Crystal record: In5NAs4 (I4/mmm)

In5NAs4 was modelled from In5PAs4 (I4/mmm; itself made from InAs by substitution) by replacing P by N.

We optimised the atoms and lattice with plane-wave r2SCAN in VASP, keeping the symmetry. We then ran the hybrid HSE06 (VASP) on the result. For comparison we relaxed it with PBEsol (VASP) and the machine-learned potential PET-OMat-S.

Computing times, on virtual CPUs of a shared Intel Xeon server
Method | k-points | One run
r2SCAN (VASP) | 7×7×7 | 2.8 min on 4 CPUs
PBEsol (VASP) | 7×7×7 | 4.8 min on 1 CPU
LAK (VASP) | 7×7×7 | 9.7 min on 2 CPUs
r2SCAN-L (VASP) | 7×7×7 | 3.3 min on 4 CPUs
HSE06 (VASP) | 8×8×8 | 1.8 h on 16 CPUs
PET-OMat-S | n/a | under 1 s on 1 CPU
One run is the wall time to compute the 10-atom cell from scratch, at fixed geometry with those k-points, plus any analysis of its bands, orbitals and charges, which differs between methods. HSE06 (VASP) takes its exact exchange from every second k-point along each axis.

A machine-learned potential finds that this structure, once disturbed, distorts and gains at least 254 meV per atom. HSE06 tends to make a metal's bands too wide and its moments too large, so a GGA is often nearer to measurement. The density of states is a broadened average over interpolated bands, and can be 20% or more from the value at the Fermi level itself.

Method | Formation energy (eV/atom) | Volume per atom (Å³) | Bulk modulus (GPa) | Density of states at E_F (states/eV per atom)
r2SCAN | 0.026 | 21.26 | n/a | 0.43
HSE06 | n/a | n/a | n/a | 0.33
PBEsol | 0.106 | 20.84 | n/a | 0.46
PET-OMat-S | 0.138 | 22.04 | 55 | n/a

It has no band gap in r2SCAN. It has none in HSE06 either. The tight-binding model GFN1-xTB disagrees on the volume per atom, giving 18.08 Å³.

At 0 K, PET-OMat-S finds it unstable, with imaginary vibration at the zone centre (down to 225i cm⁻¹). In r2SCAN it is unstable against its elements.

The crystal is tetragonal (I4/mmm). Its primitive cell in fractional coordinates:
a, b, c = 3.922, 3.922, 14.098 Å; α, β, γ = 98°, 82°, 90°
N 0 0 0
As 0.4043 0.5957 0.1915
As 0.8055 0.1945 0.3891
As 0.1945 0.8055 0.6109
As 0.5957 0.4043 0.8085
In 0.9204 0.0796 0.1592
In 0.2968 0.7032 0.4063
In 0.7032 0.2968 0.5937
In 0.0796 0.9204 0.8408
In 0.5 0.5 0